Crystal record: ScTiSnN (P-3m1)

The starting structure is a calculated one from the Open Quantum Materials Database.

Our DFT code relaxed the cell in r2SCAN, with our DFT code's soft PAW datasets, plane waves to 500 eV, Gaussian smearing of 0.1 eV. A copy was also relaxed with the hybrid HSE06 (our DFT code) and PBEsol (our DFT code).

Computing times, on virtual CPUs of a shared AMD EPYC server
Method | k-points | One run
r2SCAN (our DFT code) | 13×13×3 | 49 s on 1 CPU
r2SCAN (VASP) | 13×13×3 | not given
PBEsol (our DFT code) | 13×13×3 | 36 s on 1 CPU
r2SCAN+D3(BJ) (our DFT code) | 13×13×3 | 31 s on 1 CPU
HSE03 (our DFT code) | 11×11×3 | 29 s on 6 CPUs
HSE06 (our DFT code) | 11×11×3 | 45 s on 6 CPUs
PBEsol+DMFT (w2dynamics) | 14×14×4 | not given
One run is the wall time to compute the 8-atom cell from scratch, at fixed geometry with those k-points, plus any analysis of its bands, orbitals and charges, which differs between methods. DMFT's k-points and times are for primitive cells, which can have fewer atoms, and one run covers its bands and all the iterations of its loop.

HSE06 tends to make a metal's bands too wide and its moments too large, so a GGA is often nearer to measurement. The density of states is a broadened average over interpolated bands, and can be 20% or more from the value at the Fermi level itself.

The crystal is trigonal (P-3m1). Its primitive cell in POSCAR format:
ScTiSnN
1.0
3.2241 0 0
-1.612 2.7921 0
0 0 13.9136
N Sc Ti Sn
2 2 2 2
Direct
0 0 0
0 0 0.5
0.3333 0.6667 0.0862
0.6667 0.3333 0.9138
0.3333 0.6667 0.4267
0.6667 0.3333 0.5733
0.3333 0.6667 0.7387
0.6667 0.3333 0.2613

Formation energy (eV/atom): r2SCAN gives −1.288, HSE06 gives −1.241, PBEsol gives −1.319
Volume per atom (Å³): r2SCAN gives 15.66, HSE06 gives 15.50, PBEsol gives 15.29
Bulk modulus (GPa): r2SCAN gives 131, HSE06 gives 135, PBEsol gives 133
Density of states at E_F (states/eV per atom): r2SCAN gives 0.47, HSE06 gives 0.33, PBEsol gives 0.47
Shear modulus (GPa): r2SCAN gives 85, HSE06 gives 91, PBEsol gives 86
Debye temperature from elasticity (K): r2SCAN gives 497, HSE06 gives 513, PBEsol gives 499

It has no band gap in r2SCAN, and the states at the Fermi level are mainly Ti d and Sc d. It has none in HSE03 or HSE06 either. Dynamical mean-field theory (PBEsol+DMFT in w2dynamics; U = 4.6 eV and J = 0.57 eV on Ti d; a static U of 6 eV on N p) describes the paramagnet at 600 K. Such results depend on U and J, and some true Mott insulators stay metals. The paramagnet is a Fermi liquid. It has a mass enhancement of 1.1 and no large unscreened d moment.

At 0 K, PBEsol finds no imaginary vibration at the zone centre.